Relaxed structures: CaAg6Ge2

Biaxial strain was applied to CaAg6Ge2 in the (001) plane. Positive strain is tensile. Indices refer to the conventional cell of the ordered crystal (P4/mmm). The atoms and the rest of the lattice relaxed, so that the only stress is the imposed one.

CaAg6Ge2 (P4/mmm), relaxed in SOGGA (VASP):
{"group": "P4/mmm", "cell": {"a": 4.294, "c": 8.898}, "sites": [["Ag", "1b", 0, 0, 0.5], ["Ag", "1d", 0.5, 0.5, 0.5], ["Ag", "4i", 0, 0.5, 0.2941], ["Ca", "1a", 0, 0, 0], ["Ge", "2h", 0.5, 0.5, 0.1352]]}

CaAg6Ge2 (P4/mmm), relaxed in HSE12s (our DFT code):
{"group": "P4/mmm", "cell": {"a": 4.403, "c": 9.089}, "sites": [["Ag", "1b", 0, 0, 0.5], ["Ag", "1d", 0.5, 0.5, 0.5], ["Ag", "4i", 0, 0.5, 0.2917], ["Ca", "1a", 0, 0, 0], ["Ge", "2h", 0.5, 0.5, 0.133]]}

CaAg6Ge2 (P4/mmm), -2% biaxial strain in the (001) plane, relaxed in r2SCAN (our DFT code) (doubtful: the k-mesh, or the interpolation on it, may be too coarse):
{"group": "P4/mmm", "cell": {"a": 4.265, "c": 9.334}, "sites": [["Ag", "1b", 0, 0, 0.5], ["Ag", "1d", 0.5, 0.5, 0.5], ["Ag", "4i", 0, 0.5, 0.2918], ["Ca", "1a", 0, 0, 0], ["Ge", "2h", 0.5, 0.5, 0.1288]]}

CaAg6Ge2 (P4/mmm), -2% biaxial strain in the (001) plane, relaxed in PBEsol (our DFT code) (doubtful: the k-mesh, or the interpolation on it, may be too coarse):
{"group": "P4/mmm", "cell": {"a": 4.229, "c": 9.182}, "sites": [["Ag", "1b", 0, 0, 0.5], ["Ag", "1d", 0.5, 0.5, 0.5], ["Ag", "4i", 0, 0.5, 0.292], ["Ca", "1a", 0, 0, 0], ["Ge", "2h", 0.5, 0.5, 0.1308]]}

CaAg6Ge2 (P4/mmm), -2% biaxial strain in the (001) plane, relaxed in SOGGA (VASP) (doubtful: the k-mesh, or the interpolation on it, may be too coarse):
{"group": "P4/mmm", "cell": {"a": 4.208, "c": 9.139}, "sites": [["Ag", "1b", 0, 0, 0.5], ["Ag", "1d", 0.5, 0.5, 0.5], ["Ag", "4i", 0, 0.5, 0.2925], ["Ca", "1a", 0, 0, 0], ["Ge", "2h", 0.5, 0.5, 0.131]]}

CaAg6Ge2 (P4/mmm), -2% biaxial strain in the (001) plane, relaxed in HSE06 (our DFT code) (doubtful: the k-mesh, or the interpolation on it, may be too coarse):
{"group": "P4/mmm", "cell": {"a": 4.306, "c": 9.277}, "sites": [["Ag", "1b", 0, 0, 0.5], ["Ag", "1d", 0.5, 0.5, 0.5], ["Ag", "4i", 0, 0.5, 0.2902], ["Ca", "1a", 0, 0, 0], ["Ge", "2h", 0.5, 0.5, 0.1299]]}

CaAg6Ge2 (P4/mmm), -2% biaxial strain in the (001) plane, relaxed in HSE12s (our DFT code) (doubtful: the k-mesh, or the interpolation on it, may be too coarse):
{"group": "P4/mmm", "cell": {"a": 4.316, "c": 9.306}, "sites": [["Ag", "1b", 0, 0, 0.5], ["Ag", "1d", 0.5, 0.5, 0.5], ["Ag", "4i", 0, 0.5, 0.2902], ["Ca", "1a", 0, 0, 0], ["Ge", "2h", 0.5, 0.5, 0.1294]]}

CaAg6Ge2 (P4/mmm), -1% biaxial strain in the (001) plane, relaxed in r2SCAN (our DFT code) (doubtful: the k-mesh, or the interpolation on it, may be too coarse):
{"group": "P4/mmm", "cell": {"a": 4.308, "c": 9.181}, "sites": [["Ag", "1b", 0, 0, 0.5], ["Ag", "1d", 0.5, 0.5, 0.5], ["Ag", "4i", 0, 0.5, 0.2925], ["Ca", "1a", 0, 0, 0], ["Ge", "2h", 0.5, 0.5, 0.1311]]}

CaAg6Ge2 (P4/mmm), -1% biaxial strain in the (001) plane, relaxed in PBEsol (our DFT code) (doubtful: the k-mesh, or the interpolation on it, may be too coarse):
{"group": "P4/mmm", "cell": {"a": 4.272, "c": 9.043}, "sites": [["Ag", "1b", 0, 0, 0.5], ["Ag", "1d", 0.5, 0.5, 0.5], ["Ag", "4i", 0, 0.5, 0.2927], ["Ca", "1a", 0, 0, 0], ["Ge", "2h", 0.5, 0.5, 0.1331]]}

CaAg6Ge2 (P4/mmm), -1% biaxial strain in the (001) plane, relaxed in SOGGA (VASP) (doubtful: the k-mesh, or the interpolation on it, may be too coarse):
{"group": "P4/mmm", "cell": {"a": 4.251, "c": 9.007}, "sites": [["Ag", "1b", 0, 0, 0.5], ["Ag", "1d", 0.5, 0.5, 0.5], ["Ag", "4i", 0, 0.5, 0.2933], ["Ca", "1a", 0, 0, 0], ["Ge", "2h", 0.5, 0.5, 0.1332]]}

CaAg6Ge2 (P4/mmm), -1% biaxial strain in the (001) plane, relaxed in HSE06 (our DFT code) (doubtful: the k-mesh, or the interpolation on it, may be too coarse):
{"group": "P4/mmm", "cell": {"a": 4.35, "c": 9.166}, "sites": [["Ag", "1b", 0, 0, 0.5], ["Ag", "1d", 0.5, 0.5, 0.5], ["Ag", "4i", 0, 0.5, 0.2909], ["Ca", "1a", 0, 0, 0], ["Ge", "2h", 0.5, 0.5, 0.1317]]}

CaAg6Ge2 (P4/mmm), -1% biaxial strain in the (001) plane, relaxed in HSE12s (our DFT code) (doubtful: the k-mesh, or the interpolation on it, may be too coarse):
{"group": "P4/mmm", "cell": {"a": 4.36, "c": 9.189}, "sites": [["Ag", "1b", 0, 0, 0.5], ["Ag", "1d", 0.5, 0.5, 0.5], ["Ag", "4i", 0, 0.5, 0.2909], ["Ca", "1a", 0, 0, 0], ["Ge", "2h", 0.5, 0.5, 0.1313]]}

CaAg6Ge2 (P4/mmm), +1% biaxial strain in the (001) plane, relaxed in r2SCAN (our DFT code):
{"group": "P4/mmm", "cell": {"a": 4.395, "c": 8.966}, "sites": [["Ag", "1b", 0, 0, 0.5], ["Ag", "1d", 0.5, 0.5, 0.5], ["Ag", "4i", 0, 0.5, 0.2941], ["Ca", "1a", 0, 0, 0], ["Ge", "2h", 0.5, 0.5, 0.1348]]}

CaAg6Ge2 (P4/mmm), +1% biaxial strain in the (001) plane, relaxed in PBEsol (our DFT code):
{"group": "P4/mmm", "cell": {"a": 4.358, "c": 8.828}, "sites": [["Ag", "1b", 0, 0, 0.5], ["Ag", "1d", 0.5, 0.5, 0.5], ["Ag", "4i", 0, 0.5, 0.2943], ["Ca", "1a", 0, 0, 0], ["Ge", "2h", 0.5, 0.5, 0.1369]]}

CaAg6Ge2 (P4/mmm), +1% biaxial strain in the (001) plane, relaxed in SOGGA (VASP):
{"group": "P4/mmm", "cell": {"a": 4.336, "c": 8.792}, "sites": [["Ag", "1b", 0, 0, 0.5], ["Ag", "1d", 0.5, 0.5, 0.5], ["Ag", "4i", 0, 0.5, 0.2949], ["Ca", "1a", 0, 0, 0], ["Ge", "2h", 0.5, 0.5, 0.1371]]}

CaAg6Ge2 (P4/mmm), +1% biaxial strain in the (001) plane, relaxed in HSE06 (our DFT code):
{"group": "P4/mmm", "cell": {"a": 4.438, "c": 8.965}, "sites": [["Ag", "1b", 0, 0, 0.5], ["Ag", "1d", 0.5, 0.5, 0.5], ["Ag", "4i", 0, 0.5, 0.2925], ["Ca", "1a", 0, 0, 0], ["Ge", "2h", 0.5, 0.5, 0.1353]]}

CaAg6Ge2 (P4/mmm), +1% biaxial strain in the (001) plane, relaxed in HSE12s (our DFT code):
{"group": "P4/mmm", "cell": {"a": 4.448, "c": 8.99}, "sites": [["Ag", "1b", 0, 0, 0.5], ["Ag", "1d", 0.5, 0.5, 0.5], ["Ag", "4i", 0, 0.5, 0.2925], ["Ca", "1a", 0, 0, 0], ["Ge", "2h", 0.5, 0.5, 0.1348]]}

CaAg6Ge2 (P4/mmm), +2% biaxial strain in the (001) plane, relaxed in r2SCAN (our DFT code):
{"group": "P4/mmm", "cell": {"a": 4.439, "c": 8.863}, "sites": [["Ag", "1b", 0, 0, 0.5], ["Ag", "1d", 0.5, 0.5, 0.5], ["Ag", "4i", 0, 0.5, 0.295], ["Ca", "1a", 0, 0, 0], ["Ge", "2h", 0.5, 0.5, 0.1366]]}

CaAg6Ge2 (P4/mmm), +2% biaxial strain in the (001) plane, relaxed in PBEsol (our DFT code):
{"group": "P4/mmm", "cell": {"a": 4.402, "c": 8.725}, "sites": [["Ag", "1b", 0, 0, 0.5], ["Ag", "1d", 0.5, 0.5, 0.5], ["Ag", "4i", 0, 0.5, 0.2952], ["Ca", "1a", 0, 0, 0], ["Ge", "2h", 0.5, 0.5, 0.1388]]}

CaAg6Ge2 (P4/mmm), +2% biaxial strain in the (001) plane, relaxed in SOGGA (VASP):
{"group": "P4/mmm", "cell": {"a": 4.379, "c": 8.69}, "sites": [["Ag", "1b", 0, 0, 0.5], ["Ag", "1d", 0.5, 0.5, 0.5], ["Ag", "4i", 0, 0.5, 0.2957], ["Ca", "1a", 0, 0, 0], ["Ge", "2h", 0.5, 0.5, 0.1389]]}

CaAg6Ge2 (P4/mmm), +2% biaxial strain in the (001) plane, relaxed in HSE06 (our DFT code):
{"group": "P4/mmm", "cell": {"a": 4.482, "c": 8.859}, "sites": [["Ag", "1b", 0, 0, 0.5], ["Ag", "1d", 0.5, 0.5, 0.5], ["Ag", "4i", 0, 0.5, 0.2933], ["Ca", "1a", 0, 0, 0], ["Ge", "2h", 0.5, 0.5, 0.1371]]}

CaAg6Ge2 (P4/mmm), +2% biaxial strain in the (001) plane, relaxed in HSE12s (our DFT code):
{"group": "P4/mmm", "cell": {"a": 4.492, "c": 8.882}, "sites": [["Ag", "1b", 0, 0, 0.5], ["Ag", "1d", 0.5, 0.5, 0.5], ["Ag", "4i", 0, 0.5, 0.2933], ["Ca", "1a", 0, 0, 0], ["Ge", "2h", 0.5, 0.5, 0.1367]]}

CaAg6Ge2 (P4/mmm), +2% biaxial strain in the (001) plane, other dimensions held, relaxed in r2SCAN (our DFT code):
{"group": "P4/mmm", "cell": {"a": 4.439, "c": 9.07}, "sites": [["Ag", "1b", 0, 0, 0.5], ["Ag", "1d", 0.5, 0.5, 0.5], ["Ag", "4i", 0, 0.5, 0.2948], ["Ca", "1a", 0, 0, 0], ["Ge", "2h", 0.5, 0.5, 0.135]]}

CaAg6Ge2 (P4/mmm), +2% biaxial strain in the (001) plane, other dimensions held, relaxed in PBEsol (our DFT code):
{"group": "P4/mmm", "cell": {"a": 4.402, "c": 8.934}, "sites": [["Ag", "1b", 0, 0, 0.5], ["Ag", "1d", 0.5, 0.5, 0.5], ["Ag", "4i", 0, 0.5, 0.2952], ["Ca", "1a", 0, 0, 0], ["Ge", "2h", 0.5, 0.5, 0.1374]]}

CaAg6Ge2 (P4/mmm), +2% biaxial strain in the (001) plane, other dimensions held, relaxed in SOGGA (VASP):
{"group": "P4/mmm", "cell": {"a": 4.379, "c": 8.898}, "sites": [["Ag", "1b", 0, 0, 0.5], ["Ag", "1d", 0.5, 0.5, 0.5], ["Ag", "4i", 0, 0.5, 0.2958], ["Ca", "1a", 0, 0, 0], ["Ge", "2h", 0.5, 0.5, 0.1376]]}

CaAg6Ge2 (P4/mmm), +2% biaxial strain in the (001) plane, other dimensions held, relaxed in HSE06 (our DFT code):
{"group": "P4/mmm", "cell": {"a": 4.482, "c": 9.067}, "sites": [["Ag", "1b", 0, 0, 0.5], ["Ag", "1d", 0.5, 0.5, 0.5], ["Ag", "4i", 0, 0.5, 0.2928], ["Ca", "1a", 0, 0, 0], ["Ge", "2h", 0.5, 0.5, 0.1353]]}

CaAg6Ge2 (P4/mmm), +2% biaxial strain in the (001) plane, other dimensions held, relaxed in HSE12s (our DFT code):
{"group": "P4/mmm", "cell": {"a": 4.492, "c": 9.089}, "sites": [["Ag", "1b", 0, 0, 0.5], ["Ag", "1d", 0.5, 0.5, 0.5], ["Ag", "4i", 0, 0.5, 0.2926], ["Ca", "1a", 0, 0, 0], ["Ge", "2h", 0.5, 0.5, 0.1348]]}
